Relaxed structures: MgSnGe2O6

Sheets with different numbers of (0001) layers were taken from layered MgSnGe2O6, stacked as in the bulk. Indices refer to the conventional cell of the ordered crystal (R3). Each sheet stands free in vacuum, and its atoms and in-plane lattice relaxed.

MgSnGe2O6 (R3), relaxed in rVV10 (our DFT code):
{"group": "R3", "cell": {"a": 5.127, "c": 17.711}, "sites": [["Ge", "3a", 0, 0, 0.1744], ["Ge", "3a", 0, 0, 0.8483], ["Mg", "3a", 0, 0, 0.5356], ["O", "9b", 0.0023, 0.3419, 0.4553], ["O", "9b", 0.0381, 0.7005, 0.905], ["Sn", "3a", 0, 0, 0.3608]]}

MgSnGe2O6 (R3), relaxed in vdW-DF2 (VASP):
{"group": "R3", "cell": {"a": 5.195, "c": 18.174}, "sites": [["Ge", "3a", 0, 0, 0.175], ["Ge", "3a", 0, 0, 0.8479], ["Mg", "3a", 0, 0, 0.5361], ["O", "9b", 0.0016, 0.3385, 0.4558], ["O", "9b", 0.0363, 0.6993, 0.903], ["Sn", "3a", 0, 0, 0.3647]]}

MgSnGe2O6 (R3), relaxed in LDA (CP2K):
{"group": "R3", "cell": {"a": 5.002, "c": 17.56}, "sites": [["Ge", "3a", 0, 0, 0.1754], ["Ge", "3a", 0, 0, 0.8468], ["Mg", "3a", 0, 0, 0.5383], ["O", "9b", 0.0015, 0.3402, 0.4553], ["O", "9b", 0.0453, 0.7088, 0.9027], ["Sn", "3a", 0, 0, 0.3656]]}

A sheet of MgSnGe2O6 (R3), 1 layer, relaxed in r2SCAN+rVV10 (our DFT code):
10
Lattice="4.9821 0 0 -2.491 4.3146 0 0 0 16.5357" pbc="T T F"
Mg 2.491 1.438 6.32
O -0.607 1.438 6.592
O 1.549 3.07 6.592
O -0.942 4.121 6.592
Ge 0 0 7.619
Ge 0 2.876 7.619
O 0.729 1.438 8.664
O -1.61 2.964 8.664
O 0.881 4.227 8.664
Sn 2.491 1.438 9.871

A sheet of MgSnGe2O6 (R3), 1 layer, relaxed in rVV10 (our DFT code):
10
Lattice="5.0881 0 0 -2.5441 4.4064 0 0 0 16.5357" pbc="T T F"
Mg 2.544 1.469 6.294
O -0.637 1.469 6.569
O 1.59 3.121 6.569
O -0.954 4.223 6.569
Ge 0 0 7.615
Ge 0 2.938 7.615
O 0.726 1.469 8.691
O -1.635 3.043 8.691
O 0.909 4.301 8.691
Sn 2.544 1.469 9.894

A sheet of MgSnGe2O6 (R3), 1 layer, relaxed in vdW-DF2 (VASP):
10
Lattice="5.1517 0 0 -2.5759 4.4615 0 0 0 16.5357" pbc="T T F"
Mg 2.576 1.487 6.252
O -0.663 1.487 6.562
O 1.619 3.144 6.562
O -0.956 4.292 6.562
Ge 0 0 7.615
Ge 0 2.974 7.615
O 0.731 1.487 8.703
O -1.653 3.085 8.703
O 0.922 4.351 8.703
Sn 2.576 1.487 9.92

A sheet of MgSnGe2O6 (R3), 1 layer, relaxed in LDA (CP2K):
10
Lattice="4.9563 0 0 -2.4781 4.2922 0 0 0 16.5357" pbc="T T F"
Mg 2.478 1.431 6.296
O -0.588 1.431 6.604
O 1.533 3.068 6.604
O -0.945 4.086 6.604
Ge 0 0 7.625
Ge 0 2.861 7.625
O 0.715 1.431 8.663
O -1.597 2.958 8.663
O 0.882 4.196 8.663
Sn 2.478 1.431 9.852

A sheet of MgSnGe2O6 (R3), 2 layers, relaxed in r2SCAN+rVV10 (our DFT code):
20
Lattice="4.9821 0 0 -2.491 4.3146 0 0 0 22.5638" pbc="T T F"
Mg 2.491 1.438 6.051
O -0.609 1.439 6.334
O 1.549 3.068 6.334
O -0.94 4.123 6.334
Ge 0 0 7.359
Ge 0 2.876 7.363
O 0.72 1.437 8.409
O -1.607 2.972 8.409
O 0.887 4.22 8.409
Sn 2.491 1.438 9.613
Mg 0 0 12.56
O -0.938 1.628 12.884
O 1.55 2.688 12.884
O -0.612 4.313 12.884
Ge 2.491 1.438 13.912
Ge 0 2.876 13.914
O 3.214 0.001 14.957
O 0.885 1.531 14.957
O 3.375 2.783 14.957
Sn 0 0 16.156

A sheet of MgSnGe2O6 (R3), 2 layers, relaxed in rVV10 (our DFT code):
20
Lattice="5.0907 0 0 -2.5453 4.4087 0 0 0 22.5638" pbc="T T F"
Mg 2.545 1.47 6.148
O -0.642 1.471 6.441
O 1.592 3.117 6.441
O -0.95 4.229 6.441
Ge 0 0 7.485
Ge 0 2.939 7.493
O 0.707 1.466 8.571
O -1.629 3.063 8.571
O 0.922 4.288 8.571
Sn 2.545 1.47 9.762
Mg 0 0 12.361
O -0.948 1.644 12.734
O 1.596 2.765 12.734
O -0.647 4.408 12.734
Ge 2.545 1.47 13.789
Ge 0 2.939 13.782
O 3.259 0 14.859
O 0.916 1.586 14.859
O -1.63 2.822 14.859
Sn 0 0 16.045

A sheet of MgSnGe2O6 (R3), 2 layers, relaxed in vdW-DF2 (VASP):
20
Lattice="5.156 0 0 -2.578 4.4652 0 0 0 22.5638" pbc="T T F"
Mg 2.578 1.488 5.952
O -0.667 1.489 6.271
O 1.622 3.143 6.271
O -0.955 4.298 6.271
Ge 0 0 7.321
Ge 0 2.977 7.328
O 0.719 1.486 8.417
O -1.65 3.1 8.417
O 0.932 4.345 8.417
Sn 2.578 1.488 9.626
Mg 0 0 12.538
O 1.911 0 12.884
O -0.955 1.655 12.884
O 1.623 2.811 12.884
Ge 2.578 1.488 13.944
Ge 0 2.977 13.937
O 3.304 0 15.027
O 0.926 1.604 15.027
O -1.652 2.862 15.027
Sn 0 0 16.236

A sheet of MgSnGe2O6 (R3), 3 layers, relaxed in r2SCAN+rVV10 (our DFT code):
30
Lattice="4.9821 0 0 -2.4911 4.3147 0 0 0 28.5919" pbc="T T F"
Mg 2.491 1.438 5.806
O -0.609 1.439 6.089
O 1.549 3.068 6.089
O -0.94 4.123 6.089
Ge 0 0 7.114
Ge 0 2.876 7.119
O 0.72 1.437 8.165
O -1.607 2.972 8.165
O 0.887 4.22 8.165
Sn 2.491 1.438 9.368
Mg 0 0 12.299
O -0.938 1.625 12.635
O 1.552 2.69 12.635
O -0.615 4.314 12.635
Ge 2.491 1.438 13.666
Ge 0 2.876 13.663
O 0.888 1.54 14.712
O -1.601 2.775 14.712
O 0.713 4.314 14.712
Sn 0 0 15.907
Mg 0 2.876 18.819
O 1.553 0.19 19.147
O 4.042 1.25 19.147
O 1.879 2.875 19.147
Ge 0 0 20.176
Ge 2.491 1.438 20.177
O 3.376 0.093 21.22
O 0.884 1.344 21.22
O 3.213 2.877 21.22
Sn 0 2.876 22.418

A sheet of MgSnGe2O6 (R3), 3 layers, relaxed in rVV10 (our DFT code):
30
Lattice="5.0923 0 0 -2.5461 4.4101 0 0 0 28.5919" pbc="T T F"
Mg 2.546 1.47 6.041
O -0.643 1.472 6.335
O 1.593 3.118 6.335
O -0.95 4.231 6.335
Ge 0 0 7.377
Ge 0 2.94 7.387
O 0.706 1.466 8.464
O -1.629 3.066 8.464
O 0.923 4.288 8.464
Sn 2.546 1.47 9.655
Mg 0 0 12.213
O 1.893 0.001 12.606
O 4.145 1.639 12.606
O 1.6 2.77 12.606
Ge 2.546 1.47 13.667
Ge 0 2.94 13.65
O 0.924 1.607 14.738
O -1.617 2.807 14.738
O 0.693 4.407 14.738
Sn 0 0 15.913
Mg 0 2.94 18.494
O 1.598 0.174 18.87
O 4.143 1.297 18.87
O 1.898 2.939 18.87
Ge 0 0 19.925
Ge 2.546 1.47 19.917
O 3.463 0.117 20.994
O 0.916 1.353 20.994
O 3.259 2.94 20.994
Sn 0 2.94 22.18

A sheet of MgSnGe2O6 (R3), 3 layers, relaxed in vdW-DF2 (VASP):
30
Lattice="5.1578 0 0 -2.5789 4.4668 0 0 0 28.5919" pbc="T T F"
Mg 2.579 1.489 5.689
O -0.668 1.49 6.008
O 1.622 3.144 6.008
O -0.955 4.3 6.008
Ge 0 0 7.057
Ge 0 2.978 7.064
O 0.718 1.486 8.152
O -1.651 3.102 8.152
O 0.933 4.346 8.152
Sn 2.579 1.489 9.361
Mg 0 0 12.245
O 1.907 0.001 12.604
O 4.203 1.651 12.604
O 1.626 2.815 12.604
Ge 2.579 1.489 13.668
Ge 0 2.978 13.654
O 0.931 1.618 14.751
O -1.643 2.851 14.751
O 0.712 4.464 14.751
Sn 0 0 15.952
Mg 0 2.978 18.818
O 1.624 0.166 19.166
O 4.202 1.323 19.166
O 1.911 2.978 19.166
Ge 0 0 20.225
Ge 2.579 1.489 20.219
O 3.505 0.115 21.308
O 0.926 1.373 21.308
O 3.305 2.978 21.308
Sn 0 2.978 22.517
